Relaxed structures: MgZn2O3

Films of MgZn2O3 with (10-10) faces were cut to different thicknesses. Each has the bulk's composition, and bare surfaces. Indices refer to the conventional cell of the ordered crystal (P-3m1). On the cubic axes of the simpler crystal in which Mg and Zn aren't told apart, (10-10) is of the type {211}. The in-plane lattice was held at the bulk's, and all atoms relaxed.

The (10-10) surface of MgZn2O3 (P-3m1), 5.2 Å film, relaxed in HSE06:
12
Lattice="3.008 0 0 0 7.3505 0 0 0 17.3427" pbc="T T F"
O 0 6.237 6.624
Zn 0 2.6 6.888
Mg 1.504 7.181 7.325
O 1.504 3.578 7.448
Zn 0 5.008 8.001
O 0 1.14 8.053
Zn 1.504 2.343 9.341
O 1.504 6.211 9.29
O 0 3.772 9.894
Mg 0 0.17 10.018
Zn 1.504 4.751 10.455
O 1.504 1.114 10.719

The (10-10) surface of MgZn2O3 (P-3m1), 5.2 Å film, relaxed in PBEsol:
12
Lattice="3.0087 0 0 0 7.3339 0 0 0 17.3427" pbc="T T F"
O 0 6.075 6.658
Zn 0 2.584 6.845
Mg 1.504 7.101 7.304
O 1.504 3.523 7.488
O 0 1.07 7.95
Zn 0 4.967 8.114
Zn 1.504 2.367 9.229
O 1.504 6.264 9.393
O 0 3.811 9.855
Mg 0 0.233 10.039
Zn 1.504 4.75 10.497
O 1.504 1.259 10.685

The (10-10) surface of MgZn2O3 (P-3m1), 5.2 Å film, relaxed in r2SCAN:
12
Lattice="3.006 0 0 0 7.3417 0 0 0 17.3427" pbc="T T F"
O 0 6.14 6.652
Zn 0 2.584 6.856
Mg 1.503 7.134 7.318
O 1.503 3.539 7.476
O 0 1.101 7.998
Zn 0 4.973 8.07
Zn 1.503 2.369 9.273
O 1.503 6.241 9.345
O 0 3.803 9.867
Mg 0 0.208 10.025
Zn 1.503 4.757 10.487
O 1.503 1.202 10.69

The (10-10) surface of MgZn2O3 (P-3m1), 5.2 Å film, relaxed in r2SCAN+D3(BJ):
12
Lattice="2.9936 0 0 0 7.3115 0 0 0 17.3427" pbc="T T F"
O 0 6.132 6.64
Zn 0 2.578 6.852
Mg 1.497 7.119 7.316
O 1.497 3.537 7.471
O 0 1.109 8.017
Zn 0 4.963 8.061
Zn 1.497 2.349 9.282
O 1.497 6.203 9.326
O 0 3.774 9.872
Mg 0 0.193 10.026
Zn 1.497 4.734 10.491
O 1.497 1.179 10.702

The (10-10) surface of MgZn2O3 (P-3m1), 7.8 Å film, relaxed in HSE06:
18
Lattice="3.008 0 0 0 7.3505 0 0 0 19.9484" pbc="T T F"
O 0 7.146 6.217
Zn 0 5.373 6.26
O 1.504 4.079 6.663
Mg 1.504 0.289 7.356
Zn 0 3.169 7.547
O 0 1.512 8.366
O 1.504 6.474 8.934
Zn 1.504 2.31 9.862
Mg 0 0 9.974
O 0 3.675 9.974
Zn 1.504 5.04 10.086
O 1.504 0.877 11.015
O 0 5.839 11.583
Zn 0 4.181 12.401
Mg 1.504 7.062 12.593
O 1.504 3.272 13.285
O 0 0.204 13.732
Zn 0 1.977 13.688

The (10-10) surface of MgZn2O3 (P-3m1), 7.8 Å film, relaxed in PBEsol:
18
Lattice="3.0087 0 0 0 7.3339 0 0 0 19.9484" pbc="T T F"
O 0 7.155 6.205
Zn 0 5.391 6.374
O 1.504 4.084 6.745
Mg 1.504 0.336 7.335
Zn 0 3.23 7.679
O 0 1.509 8.39
O 1.504 6.465 8.912
Zn 1.504 2.287 9.869
Mg 0 0 9.974
O 0 3.667 9.974
Zn 1.504 5.047 10.08
O 1.504 0.869 11.037
O 0 5.825 11.558
Zn 0 4.104 12.269
Mg 1.504 6.998 12.614
O 1.504 3.249 13.203
Zn 0 1.943 13.575
O 0 0.179 13.744

The (10-10) surface of MgZn2O3 (P-3m1), 7.8 Å film, relaxed in r2SCAN:
18
Lattice="3.006 0 0 0 7.3417 0 0 0 19.9484" pbc="T T F"
O 0 7.155 6.222
Zn 0 5.388 6.344
O 1.503 4.089 6.738
Mg 1.503 0.324 7.349
Zn 0 3.203 7.637
O 0 1.507 8.392
O 1.503 6.471 8.92
Zn 1.503 2.299 9.874
Mg 0 0 9.974
O 0 3.671 9.974
Zn 1.503 5.043 10.075
O 1.503 0.871 11.029
O 0 5.835 11.557
Zn 0 4.138 12.311
Mg 1.503 7.017 12.599
O 1.503 3.253 13.21
Zn 0 1.954 13.605
O 0 0.187 13.726

The (10-10) surface of MgZn2O3 (P-3m1), 7.8 Å film, relaxed in r2SCAN+D3(BJ):
18
Lattice="2.9936 0 0 0 7.3115 0 0 0 19.9484" pbc="T T F"
O 0 7.149 6.222
Zn 0 5.384 6.363
O 1.497 4.083 6.756
Mg 1.497 0.343 7.352
Zn 0 3.209 7.664
O 0 1.505 8.404
O 1.497 6.446 8.912
Zn 1.497 2.284 9.875
Mg 0 0 9.974
O 0 3.656 9.974
Zn 1.497 5.027 10.074
O 1.497 0.865 11.037
O 0 5.807 11.544
Zn 0 4.103 12.284
Mg 1.497 6.968 12.596
O 1.497 3.228 13.192
Zn 0 1.928 13.585
O 0 0.163 13.727

The (10-10) surface of MgZn2O3 (P-3m1), 10.4 Å film, relaxed in r2SCAN+D3(BJ):
24
Lattice="2.9936 0 0 0 7.3115 0 0 0 22.554" pbc="T T F"
O 0 6.213 6.632
Zn 0 2.546 6.842
O 1.497 3.553 7.338
Mg 1.497 7.124 7.341
Zn 0 4.988 8.07
O 0 1.17 8.189
Zn 1.497 2.426 9.21
O 1.497 6.118 9.194
O 0 3.656 9.946
Mg 0 7.283 9.976
O 1.497 1.174 10.813
Zn 1.497 4.884 10.798
O 0 6.138 11.741
Zn 0 2.427 11.756
Mg 1.497 0.029 12.578
O 1.497 3.656 12.608
Zn 0 4.886 13.344
O 0 1.194 13.36
O 1.497 6.142 14.365
Zn 1.497 2.323 14.484
Mg 0 0.188 15.213
O 0 3.759 15.216
Zn 1.497 4.766 15.713
O 1.497 1.098 15.922
